Crystal record: Y2Sc2AlP4N (Imm2)

This crystal was modelled from Y2Sc2AlN5 (Imm2; itself made from ScN by substitution) by replacing 80% of the N by P in an ordered pattern.

Method
PBEsol: plane-wave DFT (VASP), gave the structure
PET-OMat-S: machine-learned potential, relaxed for itself
SCAN: meta-GGA DFT (VASP), at the PBEsol geometry

Computing times, on virtual CPUs of a shared server
Method | k-points | One run
PBEsol (VASP) | 10×10×10 | 3 min on 8 CPUs
SCAN (VASP) | 10×10×10 | 7 min on 8 CPUs
PET-OMat-S | n/a | under 1 s on 1 CPU
One run is the wall time to compute the 10-atom cell from scratch, at fixed geometry with those k-points, plus any analysis of its bands, orbitals and charges, which differs between methods.

A machine-learned potential finds that this structure, once disturbed, distorts and gains at least 95 meV per atom. The density of states is a broadened average over interpolated bands, and can be 20% or more from the value at the Fermi level itself. The formation energy's elemental references include orthorhombic P.

Structure
Orthorhombic, Imm2 (No. 44), with a = 3.571 Å, b = 5.350 Å, c = 18.678 Å
P 2b (0, 1/2, 0.0050), 2b (0, 1/2, 0.4207), 2b (1/2, 0, 0.2861), 2b (0, 1/2, 0.1943)
N 2b (1/2, 0, 0.0973)
Al 2a (0, 0, 0.0210)
Sc 2a (0, 0, 0.1774), 2a (0, 0, 0.5988)
Y 2a (0, 0, 0.3975), 2a (0, 0, 0.8021)

Stability
At 0 K, PET-OMat-S finds it unstable, with imaginary vibration at the zone centre (down to 186i cm⁻¹).

Properties
Method | Formation energy (eV/atom) | Volume per atom (Å³) | Density of states within 0.4 eV of E_F (states/eV per atom)
PBEsol | −1.185 | 17.84 | 0.17
PET-OMat-S | −1.150 | 18.45 | n/a
SCAN | n/a | n/a | 0.12

It has no band gap in PBEsol, and the states at the Fermi level are mainly P p, Y d and Sc d.